Relaxed structures: InGa2N3

In InGa2N3, one In atom in 4 was replaced by Mg, Al or Eu. All runs used one cell of 24 atoms, in which the atoms and the lattice relaxed.

InGa2N3 (Cmc21), relaxed in PBEsol (VASP):
{"group": "Cmc2_1", "cell": {"a": 3.281, "b": 17.189, "c": 5.367}, "sites": [["Ga", "4a", 0, 0.2212, 0.9981], ["Ga", "4a", 0, 0.4436, 0.5008], ["In", "4a", 0, 0.1117, 0.4996], ["N", "4a", 0, 0.1119, 0.9021], ["N", "4a", 0, 0.2304, 0.3648], ["N", "4a", 0, 0.4531, 0.8596]]}

Mg substituting for In in InGa2N3 (Cmc21), 1 in 4, relaxed in PBEsol (VASP):
24
Lattice="-3.2465 -0.0039 5.3489 -3.2463 0.0023 -5.3488 -1.6254 -8.5742 0.0051" pbc="T T T"
N -4.875 -4.623 -3.392
N -3.247 -1.915 -3.249
In -4.871 -6.648 -2.664
Ga -3.247 -3.761 -2.702
Ga -4.854 -0.983 -2.661
N -3.248 -3.953 -0.732
N -6.493 -3.911 -0.702
N -4.91 -0.826 -0.744
N -1.585 -0.824 -0.744
N -4.871 -6.656 -0.512
N -1.625 -6.648 -0.515
Ga -6.501 -7.641 0.003
Ga -3.241 -7.638 0.004
Ga -4.888 -4.759 -0.01
Ga -1.607 -4.755 -0.01
Mg -6.493 -1.923 -0.005
In -3.247 -1.917 -0.009
N -6.493 -7.779 1.929
N -3.249 -7.779 1.93
N -4.865 -4.625 1.956
N -3.247 -1.924 2.14
In -4.872 -6.65 2.682
Ga -3.247 -3.785 2.706
Ga -4.887 -0.986 2.688

Al substituting for In in InGa2N3 (Cmc21), 1 in 4, relaxed in PBEsol (VASP):
24
Lattice="-3.2547 -0.0017 5.305 -3.2552 0.0023 -5.3053 -1.6266 -8.4951 0.0031" pbc="T T T"
N -4.901 -4.566 -3.352
N -3.254 -1.88 -3.363
Ga -3.254 -3.727 -2.715
Ga -4.884 -0.986 -2.657
In -4.883 -6.589 -2.649
N -3.258 -3.916 -0.759
N -5.006 -0.912 -0.699
N -1.503 -0.905 -0.696
N -6.508 -3.723 -0.63
N -4.893 -6.618 -0.499
N -1.613 -6.577 -0.502
Ga -6.529 -7.587 0.014
Ga -3.233 -7.572 0.009
Ga -4.887 -4.707 -0.008
Ga -1.622 -4.69 -0.005
Al -6.509 -1.867 -0.02
In -3.255 -1.906 -0.009
N -6.509 -7.711 1.934
N -3.254 -7.712 1.927
N -4.864 -4.57 1.948
N -3.255 -1.9 2.112
In -4.88 -6.593 2.654
Ga -3.256 -3.729 2.692
Ga -4.88 -0.988 2.653
